Computed properties of BaSrOsH6 (F-43m)

BaSrOsH6 was derived from Ba2RuH6 (Fm-3m) by replacing Ru by Os, then replacing 50% of the Ba by Sr in an ordered pattern.

How was it computed?
We optimised the atoms and lattice with plane-wave r2SCAN in our DFT code, keeping the symmetry. We then ran G0W0@r2SCAN (VASP) on the result. For comparison we relaxed it with PBEsol (VASP).

Computing times, on virtual CPUs of a shared AMD EPYC server
Method | k-points | One run
r2SCAN (our DFT code) | 6×6×6 | 24 s on 1 CPU
PBEsol (VASP) | 6×6×6 | not given
r2SCAN+D3(BJ)-ATM (our DFT code) | 6×6×6 | 14 s on 1 CPU
MS1 (VASP) | 6×6×6 | not given
HSE06 (our DFT code) | 3×3×3 | 21 s on 1 CPU
HISS (our DFT code) | 3×3×3 | 26 s on 1 CPU
G0W0@r2SCAN (VASP) | 4×4×4 | not given
evGW@r2SCAN (VASP) | 4×4×4 | not given
RPA@r2SCAN (VASP) | n/a | not given
One run is the wall time to compute the 9-atom cell from scratch, at fixed geometry with those k-points, plus any analysis of its bands, orbitals and charges, which differs between methods. Semilocal runs correct the energies, forces and stresses of HSE06 (our DFT code) and HISS (our DFT code) for a coarse k-mesh, and a single run's time leaves them out. The RPA's time for a cell covers about twenty starts of its program, on the primitive cell and several k-meshes, which count as one run.

The G0W0@r2SCAN gap is rough, as its basis and k-mesh aren't fully converged. Spin-orbit coupling is left out of the properties listed below, though the crystal holds Os.

What does the calculation predict?
Property | r2SCAN | G0W0@r2SCAN | PBEsol
Band gap (eV) | 2.49 | 3.61 | 2.08
Formation energy (eV/atom) | −0.656 | n/a | −0.597
Volume per atom (Å³) | 13.47 | n/a | 13.05
Mean static permittivity | 10.6 | n/a | 11.3
Bulk modulus (GPa) | n/a | n/a | 50

In r2SCAN the gap is indirect; the valence edge is mainly Os d; the conduction edge is mainly Os d and H s. evGW@r2SCAN tends to overestimate gaps. The self-consistent evGW@r2SCAN in the program VASP gives a band gap of 4.07 eV.

What is known of its stability?
At 0 K, r2SCAN finds no imaginary vibration at the zone centre. Its r2SCAN energy of mixing from Ba2OsH6 and Sr2OsH6 in the Fm-3m structure is +15 meV/atom. The RPA's numerical error is about 5 meV per atom in a crystal with a clear gap and 15 in one without, or at times three times that, so it doesn't resolve smaller differences. In RPA@r2SCAN (VASP), at the r2SCAN geometry, this crystal's formation energy from the elements is −0.576 eV/atom, and its energy of mixing from Ba2OsH6 and Sr2OsH6 in the Fm-3m structure is 13.0 meV/atom.

Where are the atoms?
The crystal is cubic (F-43m). Its primitive cell in POSCAR format:
BaSrOsH6
1.0
0 3.9279 3.9279
3.9279 0 3.9279
3.9279 3.9279 0
H Os Sr Ba
6 1 1 1
Direct
0.78 0.22 0.22
0.22 0.78 0.78
0.22 0.78 0.22
0.78 0.22 0.78
0.22 0.22 0.78
0.78 0.78 0.22
0 0 0
0.25 0.25 0.25
0.75 0.75 0.75